Relaxed structures: FePt3Ni8

Biaxial strain was applied to FePt3Ni8 in the (100) plane. Positive strain is tensile. Indices refer to the conventional cell of the ordered crystal (P2/m). On the cubic axes of the simpler crystal in which Fe and Ni aren't told apart, (100) is of the type {210}. The atoms and the rest of the lattice relaxed, so that the only stress is the imposed one.

FePt3Ni8 (P2/m), -3% biaxial strain in the (100) plane, spin-polarized, relaxed in PBEsol (VASP):
{"group": "P2/m", "cell": {"a": 5.212, "b": 3.498, "c": 7.824, "beta": 106.52}, "sites": [["Fe", "1b", 0, 0.5, 0], ["Ni", "1e", 0.5, 0.5, 0], ["Ni", "1g", 0.5, 0, 0.5], ["Ni", "2m", 0.1666, 0, 0.8334], ["Ni", "2n", 0.1643, 0.5, 0.3326], ["Ni", "2n", 0.3324, 0.5, 0.6644], ["Pt", "1c", 0, 0, 0.5], ["Pt", "2m", 0.3343, 0, 0.1673]]}

FePt3Ni8 (P2/m), -1.5% biaxial strain in the (100) plane, spin-polarized, relaxed in PBEsol (VASP):
{"group": "P2/m", "cell": {"a": 5.153, "b": 3.552, "c": 7.944, "beta": 107.45}, "sites": [["Fe", "1b", 0, 0.5, 0], ["Ni", "1e", 0.5, 0.5, 0], ["Ni", "1g", 0.5, 0, 0.5], ["Ni", "2m", 0.1667, 0, 0.8335], ["Ni", "2n", 0.1643, 0.5, 0.3324], ["Ni", "2n", 0.3323, 0.5, 0.6642], ["Pt", "1c", 0, 0, 0.5], ["Pt", "2m", 0.3343, 0, 0.1673]]}

FePt3Ni8 (P2/m), +1.5% biaxial strain in the (100) plane, spin-polarized, relaxed in PBEsol (VASP):
{"group": "P2/m", "cell": {"a": 5.065, "b": 3.66, "c": 8.048, "beta": 106.69}, "sites": [["Fe", "1b", 0, 0.5, 0], ["Ni", "1c", 0, 0, 0.5], ["Ni", "1e", 0.5, 0.5, 0], ["Ni", "2m", 0.3327, 0, 0.1664], ["Ni", "2n", 0.1674, 0.5, 0.332], ["Ni", "2n", 0.3319, 0.5, 0.6637], ["Pt", "1g", 0.5, 0, 0.5], ["Pt", "2m", 0.1676, 0, 0.8328]]}

FePt3Ni8 (P2/m), +3% biaxial strain in the (100) plane, spin-polarized, relaxed in PBEsol (VASP):
{"group": "P2/m", "cell": {"a": 5.036, "b": 3.714, "c": 8.023, "beta": 104.84}, "sites": [["Fe", "1b", 0, 0.5, 0], ["Ni", "1c", 0, 0, 0.5], ["Ni", "1e", 0.5, 0.5, 0], ["Ni", "2m", 0.3322, 0, 0.1664], ["Ni", "2n", 0.1669, 0.5, 0.3318], ["Ni", "2n", 0.3321, 0.5, 0.6635], ["Pt", "1g", 0.5, 0, 0.5], ["Pt", "2m", 0.1681, 0, 0.8327]]}

FePt3Ni8 (P2/m), +3% biaxial strain in the (100) plane, other dimensions held, spin-polarized, relaxed in PBEsol (VASP):
{"group": "P2/m", "cell": {"a": 5.12, "b": 3.714, "c": 8.217, "beta": 107.08}, "sites": [["Fe", "1b", 0, 0.5, 0], ["Ni", "1c", 0, 0, 0.5], ["Ni", "1e", 0.5, 0.5, 0], ["Ni", "2m", 0.3332, 0, 0.1664], ["Ni", "2n", 0.1677, 0.5, 0.3318], ["Ni", "2n", 0.3312, 0.5, 0.6633], ["Pt", "1g", 0.5, 0, 0.5], ["Pt", "2m", 0.1672, 0, 0.833]]}
